Relaxed structures: NaTlZn2H6

In NaTlZn2H6 at 5 GPa, every Na atom was replaced by Li or Ag. Each began in the structure of NaTlZn2H6, and the atoms and the lattice relaxed at 5 GPa within its symmetry.

LiTlZn2H6 (P4/mmm), at 5 GPa, relaxed in PBEsol (Quantum ESPRESSO):
{"group": "P4/mmm", "cell": {"a": 3.526, "c": 7.532}, "sites": [["H", "1c", 0.5, 0.5, 0], ["H", "1d", 0.5, 0.5, 0.5], ["H", "4i", 0, 0.5, 0.2789], ["Li", "1b", 0, 0, 0.5], ["Tl", "1a", 0, 0, 0], ["Zn", "2h", 0.5, 0.5, 0.2738]]}

AgTlZn2H6 (P4/mmm), at 5 GPa, relaxed in PBEsol (Quantum ESPRESSO):
{"group": "P4/mmm", "cell": {"a": 3.5, "c": 7.865}, "sites": [["Ag", "1b", 0, 0, 0.5], ["H", "1c", 0.5, 0.5, 0], ["H", "1d", 0.5, 0.5, 0.5], ["H", "4i", 0, 0.5, 0.2617], ["Tl", "1a", 0, 0, 0], ["Zn", "2h", 0.5, 0.5, 0.2737]]}
